Crystal record: Y2Se2S (P-1)

Y2Se2S was built from Y2Se3 (C2/m) by replacing 33.3% of the Se by S in an ordered pattern.

Method
We optimised the atoms and lattice with plane-wave r2SCAN, keeping the symmetry. We then ran the hybrid HSE06 on the result. For comparison we relaxed it with PBEsol.

Computing times, on virtual CPUs of a shared AMD EPYC server
Method | k-points | One run
r2SCAN | 5×5×4 | 1.7 min on 1 CPU
PBEsol | 5×5×4 | 66 s on 1 CPU
r2SCAN+D3(BJ) | 5×5×4 | 54 s on 1 CPU
HSE06 | 3×3×2 | 62 s on 1 CPU
One run is the wall time to compute the 10-atom cell from scratch, at fixed geometry with those k-points, plus any analysis of its bands, orbitals and charges, which differs between methods.

The formation energy's elemental references include the S8 molecule.

Structure
data_Y2Se2S
_symmetry_space_group_name_H-M 'P-1'
_symmetry_Int_Tables_number 2
_cell_length_a 6.988
_cell_length_b 6.992
_cell_length_c 7.024
_cell_angle_alpha 98.49
_cell_angle_beta 119.6
_cell_angle_gamma 101.97
loop_
_atom_site_label
_atom_site_fract_x
_atom_site_fract_y
_atom_site_fract_z
Se1 0.2524 0.7487 0.2572
S1 0.0974 0.2231 0.4071
Se2 0.4269 0.2504 0.0901
Y1 0 0 0
Y2 0.5 0.5 0.5
Y3 0.6773 0.007 0.3366

Y has 2 S at 2.72 to 2.77 and 4 Se at 2.83 to 2.92 Å.

Properties
Band gap (eV): r2SCAN gives 1.70, HSE06 gives 2.14, PBEsol gives 1.11
Formation energy (eV/atom): r2SCAN gives −2.283, PBEsol gives −1.982
Volume per atom (Å³): r2SCAN gives 27.90, PBEsol gives 26.79
Mean static permittivity: r2SCAN gives 15.4, PBEsol gives 17.3
Bulk modulus (GPa): PBEsol gives 47
Harmonic-mean hole mass (m_e): r2SCAN gives 0.58, PBEsol gives 0.50

In r2SCAN the gap is indirect; the valence edge is mainly Se p; the conduction edge is mainly Y d.

Stability
At 0 K, r2SCAN finds no imaginary vibration at the zone centre.